Monoclinic Co3PtSi8 from first principles

Co3PtSi8 was derived from Co3NiSi8 (C2/m; itself made from CoSi2 by substitution) by replacing Ni by Pt.

Structure relaxed by PBEsol in a DFT program. Relaxed separately: the machine-learned potential PET-OMat-S and r2SCAN.

Computing times, on virtual CPUs of a shared Intel Xeon (Granite Rapids) server
Method | k-points | One run
PBEsol | 8×8×5 | 2.5 min on 1 CPU
r2SCAN | 8×8×5 | 5.2 min on 1 CPU
PET-OMat-S | n/a | under 1 s on 1 CPU
One run is the wall time to compute the 12-atom cell from scratch, at fixed geometry with those k-points, plus any analysis of its bands, orbitals and charges, which differs between methods.

The density of states is a broadened average over interpolated bands, and can be 20% or more from the value at the Fermi level itself. The properties listed below are for a state with no moment on Co.

Method | Formation energy (eV/atom) | Volume per atom (Å³) | Bulk modulus (GPa) | Density of states within 0.4 eV of E_F (states/eV per atom)
PBEsol | −0.569 | 13.24 | n/a | 0.28
PET-OMat-S | −0.453 | 13.65 | 159 | n/a
r2SCAN | −0.430 | 13.25 | n/a | 0.26

It has no band gap in PBEsol, and the states at the Fermi level are mainly Si p and Co d. The tight-binding model GFN1-xTB disagrees on the volume per atom, giving 14.62 Å³.

At 0 K, PET-OMat-S finds no imaginary vibration at the zone centre.

The crystal is monoclinic (C2/m). Its primitive cell in POSCAR format:
Co3PtSi8
1.0
1.896 1.0301 6.2449
-1.8982 1.0292 6.2444
0.0015 -6.689 0.0875
Si Co Pt
8 3 1
Direct
0.188 0.188 0.0634
0.0715 0.0715 0.7107
0.6984 0.6984 0.5692
0.5651 0.5651 0.1695
0.9285 0.9285 0.2893
0.812 0.812 0.9366
0.4349 0.4349 0.8305
0.3016 0.3016 0.4308
0 0 0
0.7472 0.7472 0.2466
0.2528 0.2528 0.7534
0.5 0.5 0.5